Relaxed structures: LaTaO4

In LaTaO4, every La atom was replaced by Al, Sc or Bi. Each began in the structure of LaTaO4, and the atoms and the lattice relaxed within its symmetry.

BiTaO4 (Cmc21), relaxed in PBE (VASP):
{"group": "Cmc2_1", "cell": {"a": 3.944, "b": 15.518, "c": 5.7}, "sites": [["Bi", "4a", 0, 0.1957, 0.1885], ["O", "4a", 0, 0.0933, 0.7367], ["O", "4a", 0, 0.3072, 0.4484], ["O", "4a", 0, 0.3201, 0.9757], ["O", "4a", 0, 0.4898, 0.5015], ["Ta", "4a", 0, 0.417, 0.2157]]}
